Relaxed structures: HfZrTiN3

Biaxial strain was applied to HfZrTiN3 in the (001) plane. Positive strain is tensile. Indices refer to the conventional cell of the ordered crystal (C2/m). The atoms and the rest of the lattice relaxed, so that the only stress is the imposed one.

HfZrTiN3 (C2/m), relaxed in r2SCAN (VASP):
{"group": "C2/m", "cell": {"a": 11.996, "b": 3.096, "c": 7.553, "beta": 108.47}, "sites": [["Hf", "4i", 0.0294, 0.5, 0.3102], ["N", "2b", 0, 0.5, 0], ["N", "2c", 0, 0, 0.5], ["N", "4i", 0.1646, 0.5, 0.8219], ["N", "4i", 0.17, 0, 0.3423], ["Ti", "4i", 0.1971, 0, 0.6366], ["Zr", "4i", 0.1412, 0, 0.0309]]}

HfZrTiN3 (C2/m), relaxed in PBEsol (VASP):
{"group": "C2/m", "cell": {"a": 11.903, "b": 3.077, "c": 7.501, "beta": 108.38}, "sites": [["Hf", "4i", 0.0298, 0.5, 0.3102], ["N", "2b", 0, 0.5, 0], ["N", "2c", 0, 0, 0.5], ["N", "4i", 0.1648, 0.5, 0.8216], ["N", "4i", 0.1709, 0, 0.3425], ["Ti", "4i", 0.1964, 0, 0.6363], ["Zr", "4i", 0.1411, 0, 0.0302]]}

HfZrTiN3 (C2/m), -0.5% biaxial strain in the (001) plane, relaxed in r2SCAN (VASP):
{"group": "C2/m", "cell": {"a": 11.936, "b": 3.08, "c": 7.581, "beta": 108.44}, "sites": [["Hf", "4i", 0.0295, 0.5, 0.3104], ["N", "2b", 0, 0.5, 0], ["N", "2c", 0, 0, 0.5], ["N", "4i", 0.1645, 0.5, 0.822], ["N", "4i", 0.1703, 0, 0.3422], ["Ti", "4i", 0.197, 0, 0.6369], ["Zr", "4i", 0.1411, 0, 0.0309]]}

HfZrTiN3 (C2/m), -0.5% biaxial strain in the (001) plane, relaxed in PBEsol (VASP):
{"group": "C2/m", "cell": {"a": 11.844, "b": 3.062, "c": 7.527, "beta": 108.33}, "sites": [["Hf", "4i", 0.0299, 0.5, 0.3103], ["N", "2b", 0, 0.5, 0], ["N", "2c", 0, 0, 0.5], ["N", "4i", 0.1647, 0.5, 0.8217], ["N", "4i", 0.1712, 0, 0.3424], ["Ti", "4i", 0.1963, 0, 0.6365], ["Zr", "4i", 0.1411, 0, 0.0302]]}

HfZrTiN3 (C2/m), +0.5% biaxial strain in the (001) plane, relaxed in r2SCAN (VASP):
{"group": "C2/m", "cell": {"a": 12.056, "b": 3.111, "c": 7.526, "beta": 108.51}, "sites": [["Hf", "4i", 0.0293, 0.5, 0.31], ["N", "2b", 0, 0.5, 0], ["N", "2c", 0, 0, 0.5], ["N", "4i", 0.1647, 0.5, 0.8218], ["N", "4i", 0.1697, 0, 0.3425], ["Ti", "4i", 0.1972, 0, 0.6364], ["Zr", "4i", 0.1413, 0, 0.031]]}

HfZrTiN3 (C2/m), +0.5% biaxial strain in the (001) plane, relaxed in PBEsol (VASP):
{"group": "C2/m", "cell": {"a": 11.963, "b": 3.092, "c": 7.475, "beta": 108.43}, "sites": [["Hf", "4i", 0.0297, 0.5, 0.3101], ["N", "2b", 0, 0.5, 0], ["N", "2c", 0, 0, 0.5], ["N", "4i", 0.1649, 0.5, 0.8216], ["N", "4i", 0.1706, 0, 0.3425], ["Ti", "4i", 0.1965, 0, 0.6362], ["Zr", "4i", 0.1412, 0, 0.0302]]}

HfZrTiN3 (C2/m), +1% biaxial strain in the (001) plane, relaxed in r2SCAN (VASP):
{"group": "C2/m", "cell": {"a": 12.116, "b": 3.127, "c": 7.499, "beta": 108.55}, "sites": [["Hf", "4i", 0.0292, 0.5, 0.3098], ["N", "2b", 0, 0.5, 0], ["N", "2c", 0, 0, 0.5], ["N", "4i", 0.1648, 0.5, 0.8217], ["N", "4i", 0.1695, 0, 0.3426], ["Ti", "4i", 0.1973, 0, 0.6362], ["Zr", "4i", 0.1414, 0, 0.031]]}

HfZrTiN3 (C2/m), +1% biaxial strain in the (001) plane, relaxed in PBEsol (VASP):
{"group": "C2/m", "cell": {"a": 12.022, "b": 3.108, "c": 7.449, "beta": 108.48}, "sites": [["Hf", "4i", 0.0297, 0.5, 0.31], ["N", "2b", 0, 0.5, 0], ["N", "2c", 0, 0, 0.5], ["N", "4i", 0.165, 0.5, 0.8215], ["N", "4i", 0.1703, 0, 0.3426], ["Ti", "4i", 0.1966, 0, 0.6361], ["Zr", "4i", 0.1413, 0, 0.0302]]}

HfZrTiN3 (C2/m), +1% biaxial strain in the (001) plane, other dimensions held, relaxed in r2SCAN (VASP):
{"group": "C2/m", "cell": {"a": 12.116, "b": 3.127, "c": 7.561, "beta": 108.65}, "sites": [["Hf", "4i", 0.0291, 0.5, 0.31], ["N", "2b", 0, 0.5, 0], ["N", "2c", 0, 0, 0.5], ["N", "4i", 0.1648, 0.5, 0.8222], ["N", "4i", 0.1694, 0, 0.3423], ["Ti", "4i", 0.1973, 0, 0.6363], ["Zr", "4i", 0.1413, 0, 0.0313]]}

HfZrTiN3 (C2/m), +1% biaxial strain in the (001) plane, other dimensions held, relaxed in PBEsol (VASP):
{"group": "C2/m", "cell": {"a": 12.022, "b": 3.108, "c": 7.508, "beta": 108.55}, "sites": [["Hf", "4i", 0.0295, 0.5, 0.3101], ["N", "2b", 0, 0.5, 0], ["N", "2c", 0, 0, 0.5], ["N", "4i", 0.165, 0.5, 0.8219], ["N", "4i", 0.1703, 0, 0.3424], ["Ti", "4i", 0.1967, 0, 0.6361], ["Zr", "4i", 0.1412, 0, 0.0305]]}
